Relaxed structures: MnBi2Te4

The amount of Sn in a sheet of MnBi2Te4 was varied, by putting it in place of one Bi atom in cells of 28 and 14 atoms. In each cell the atoms and the in-plane lattice relaxed.

A sheet of MnBi2Te4, spin-polarized, relaxed in r2SCAN (VASP):
7
Lattice="4.3313 0 0 -2.1656 3.751 0 0 0 23.8683" pbc="T T F"
Te 0 0 6.494
Bi 2.166 1.25 8.221
Te 0 2.501 10.375
Mn 0 0 11.934
Te 2.166 1.25 13.494
Bi 0 2.501 15.647
Te 0 0 17.374

A sheet of MnBi2Te4, spin-polarized, relaxed in PBEsol+U (VASP):
7
Lattice="4.2963 0 0 -2.1482 3.7207 0 0 0 23.8683" pbc="T T F"
Te 0 0 6.536
Bi 2.148 1.24 8.265
Te 0 2.48 10.374
Mn 0 0 11.934
Te 2.148 1.24 13.494
Bi 0 2.48 15.604
Te 0 0 17.333

Sn substituting for Bi in a sheet of MnBi2Te4, 12.5% Sn, spin-polarized, relaxed in r2SCAN (VASP):
28
Lattice="8.6258 0 0 -4.3129 7.4701 0 0 0 23.8683" pbc="T T F"
Te 0.045 0.026 6.528
Te 4.268 0.026 6.528
Te -2.156 3.735 6.473
Te 2.156 3.683 6.528
Bi 6.469 1.239 8.2
Bi 0.005 4.983 8.2
Bi 4.308 4.983 8.2
Sn 2.156 1.245 8.27
Te -0.001 2.49 10.389
Te 4.313 2.49 10.389
Te -2.156 6.224 10.389
Te 2.156 6.225 10.377
Mn 0.001 0.001 11.919
Mn 4.312 0.001 11.919
Mn -2.156 3.735 11.9
Mn 2.156 3.734 11.919
Te 2.156 1.245 13.49
Te 6.469 1.251 13.488
Te -0.005 4.977 13.488
Te 4.318 4.977 13.488
Bi 0.002 2.489 15.643
Bi 4.311 2.489 15.643
Bi -2.156 6.227 15.643
Bi 2.156 6.225 15.632
Te -2.156 3.735 17.376
Te 2.156 3.739 17.379
Te 0.004 7.468 17.379
Te 4.309 7.468 17.379

Sn substituting for Bi in a sheet of MnBi2Te4, 12.5% Sn, spin-polarized, relaxed in PBEsol (GPAW):
28
Lattice="8.4638 0 0 -4.2319 7.3298 0 0 0 23.8683" pbc="T T F"
Te -2.116 3.665 6.525
Te 0.064 0.037 6.59
Te 4.168 0.037 6.59
Te 2.116 3.591 6.59
Bi 6.348 1.215 8.268
Bi 0.005 4.89 8.268
Bi 4.227 4.89 8.268
Sn 2.116 1.222 8.373
Te 2.116 6.108 10.441
Te -0.011 2.45 10.459
Te 4.243 2.45 10.459
Te -2.116 6.095 10.459
Mn 0.003 0.002 11.915
Mn 4.229 0.002 11.915
Mn -2.116 3.665 11.906
Mn 2.116 3.662 11.915
Te 2.116 1.222 13.415
Te 6.348 1.228 13.42
Te -0.006 4.883 13.42
Te 4.238 4.883 13.42
Bi 0.004 2.441 15.566
Bi 4.227 2.441 15.566
Bi -2.116 6.113 15.566
Bi 2.116 6.108 15.552
Te -2.116 3.665 17.314
Te 2.116 3.671 17.325
Te 0.005 7.327 17.325
Te 4.227 7.327 17.325

Sn substituting for Bi in a sheet of MnBi2Te4, 25% Sn, spin-polarized, relaxed in r2SCAN (VASP):
14
Lattice="-6.4291 3.7119 0 -2.1513 -3.7262 0 0 0 23.8683" pbc="T T F"
Te -4.334 0.018 6.509
Te -6.38 3.683 6.556
Sn -6.436 1.231 8.24
Bi -2.137 1.234 8.187
Te -2.153 -1.241 10.381
Te -4.306 2.486 10.377
Mn -4.305 0.001 11.899
Mn -0.004 0.002 11.901
Te -6.421 1.223 13.489
Te -2.142 1.236 13.476
Bi -2.143 -1.247 15.64
Bi -4.282 2.472 15.642
Te -4.281 -0.012 17.388
Te -6.426 3.71 17.392

Sn substituting for Bi in a sheet of MnBi2Te4, 25% Sn, spin-polarized, relaxed in PBEsol (GPAW):
14
Lattice="-6.3008 3.6378 0 -2.0971 -3.6323 0 0 0 23.8683" pbc="T T F"
Te -4.261 0.038 6.512
Te -6.252 3.61 6.565
Bi -2.096 1.21 8.197
Sn -6.312 1.223 8.284
Te -2.115 -1.201 10.45
Te -4.184 2.415 10.478
Mn -4.203 0.005 11.9
Mn -6.295 3.635 11.89
Te -6.302 1.217 13.429
Te -2.106 1.216 13.421
Bi -2.087 -1.216 15.606
Bi -4.198 2.424 15.592
Te -4.196 0.001 17.369
Te -6.29 3.632 17.386

Sn substituting for Bi in a sheet of MnBi2Te4, 25% Sn, spin-polarized, relaxed in PBEsol+U (VASP):
14
Lattice="-6.3916 3.6902 0 -2.1261 -3.6826 0 0 0 23.8683" pbc="T T F"
Te -4.304 0.03 6.528
Te -6.34 3.661 6.598
Bi -2.127 1.228 8.224
Sn -6.381 1.229 8.278
Te -4.282 2.472 10.335
Te -2.125 -1.228 10.352
Mn -4.259 0.004 11.903
Mn -0.007 0.004 11.915
Te -6.39 1.234 13.49
Te -2.134 1.232 13.491
Bi -2.124 -1.229 15.619
Bi -4.263 2.461 15.612
Te -4.258 0.003 17.362
Te -6.384 3.686 17.372
